Relaxed structures: Ba3La4O9

In Ba3La4O9, a fraction x of the Ba atoms was replaced by Sr. Every composition used one cell of 16 atoms with 3 of these sites, and the atoms and the lattice relaxed.

Ba2SrLa4O9 (R3), relaxed in PBEsol (VASP):
{"group": "R3", "cell": {"a": 6.25, "c": 26.681}, "sites": [["Ba", "3a", 0, 0, 0.1705], ["Ba", "3a", 0, 0, 0.5733], ["La", "3a", 0, 0, 0.3061], ["La", "3a", 0, 0, 0.4317], ["La", "3a", 0, 0, 0.7385], ["La", "3a", 0, 0, 0.8692], ["O", "9b", 0.0181, 0.6418, 0.0334], ["O", "9b", 0.0707, 0.3338, 0.9218], ["O", "9b", 0.0784, 0.7371, 0.4791], ["Sr", "3a", 0, 0, 0.9965]]}

BaSr2La4O9 (R3), relaxed in PBEsol (VASP):
{"group": "R3", "cell": {"a": 6.202, "c": 26.618}, "sites": [["Ba", "3a", 0, 0, 0.4234], ["La", "3a", 0, 0, 0.1332], ["La", "3a", 0, 0, 0.262], ["La", "3a", 0, 0, 0.5659], ["La", "3a", 0, 0, 0.6932], ["O", "9b", 0.0014, 0.4091, 0.4131], ["O", "9b", 0.0058, 0.6256, 0.8545], ["O", "9b", 0.0456, 0.697, 0.3014], ["Sr", "3a", 0, 0, 0.004], ["Sr", "3a", 0, 0, 0.8227]]}

Sr3La4O9 (R3), relaxed in HSE06 (VASP):
{"group": "R3", "cell": {"a": 6.187, "c": 26.825}, "sites": [["La", "3a", 0, 0, 0.3047], ["La", "3a", 0, 0, 0.4328], ["La", "3a", 0, 0, 0.7374], ["La", "3a", 0, 0, 0.8691], ["O", "9b", 0.0214, 0.6424, 0.0341], ["O", "9b", 0.0501, 0.3373, 0.9203], ["O", "9b", 0.0504, 0.7154, 0.4814], ["Sr", "3a", 0, 0, 0.1762], ["Sr", "3a", 0, 0, 0.5642], ["Sr", "3a", 0, 0, 0.9969]]}

Sr3La4O9 (R3), relaxed in PBEsol (VASP):
{"group": "R3", "cell": {"a": 6.151, "c": 26.635}, "sites": [["La", "3a", 0, 0, 0.1308], ["La", "3a", 0, 0, 0.2619], ["La", "3a", 0, 0, 0.5675], ["La", "3a", 0, 0, 0.6951], ["O", "9b", 0.0018, 0.6183, 0.852], ["O", "9b", 0.0046, 0.3837, 0.4131], ["O", "9b", 0.0445, 0.6897, 0.2992], ["Sr", "3a", 0, 0, 0.0033], ["Sr", "3a", 0, 0, 0.436], ["Sr", "3a", 0, 0, 0.8237]]}
